Tetragonal MgYCu2 from first principles

This crystal was modelled from MgScCu2 (P4/mmm) by replacing Sc by Y.

r2SCAN: meta-GGA DFT (our DFT code), gave the structure
PBEsol: plane-wave DFT (our DFT code), relaxed for itself

Computing times, on virtual CPUs of a shared AMD EPYC server
Method | k-points | One run
r2SCAN (our DFT code) | 12×12×6 | 43 s on 1 CPU
PBEsol (our DFT code) | 12×12×6 | 28 s on 1 CPU
SCAN (GPAW) | 12×12×6 | not given
HSE06 (our DFT code) | 10×10×5 | 36 s on 4 CPUs
HSE03 (our DFT code) | 10×10×5 | 43 s on 4 CPUs
One run is the wall time to compute the 4-atom cell from scratch, at fixed geometry with those k-points, plus any analysis of its bands, orbitals and charges, which differs between methods.

The plasma energy is the unscreened one, from the bands' slopes on the Fermi surface, which was sampled on a fine grid of its own, and not on the k-mesh. It is not the plasmon's energy, which is shifted by transitions between bands. Among metals that have been measured, Drude fits to optical data mostly come within 10% of such values for simple and noble metals. They are up to about 40% lower for transition metals and their compounds, and lower still for strongly correlated ones. The mean over directions is a root mean square. The resistivity is only the part that phonons cause in a perfect, ordered crystal, by the Boltzmann equation with harmonic phonons and no thermal expansion. In tests, half of 74 compounds measured 1.1 to 2 times r2SCAN's value, or 1.2 to 2.1 times PBEsol's, in part from their defects. A quarter measured more, carbides often several times as much, and a few about a third less than was computed. The mean over directions is the inverse of the mean conductivity, and is near a polycrystal's value.

The crystal is tetragonal (P4/mmm). Its primitive cell in POSCAR format:
MgYCu2
1.0
3.3209 0 0
0 3.3209 0
0 0 6.5772
Mg Y Cu
1 1 2
Direct
0 0 0.5
0 0 0
0.5 0.5 0.2789
0.5 0.5 0.7211

Property | Method and value
Formation energy (eV/atom) | r2SCAN gives −0.114, PBEsol gives −0.111
Volume per atom (Å³) | r2SCAN gives 18.13, PBEsol gives 17.72
Resistivity from phonons at 300 K (mean over directions), in μΩ cm | r2SCAN gives 18.2, PBEsol gives 17.2
Drude plasma energy (mean over directions), in eV | r2SCAN gives 5.81, PBEsol gives 5.52

It has no band gap in r2SCAN. It has none in HSE06 or HSE03 either.

At 0 K, r2SCAN finds no imaginary vibration in a supercell of 128 atoms.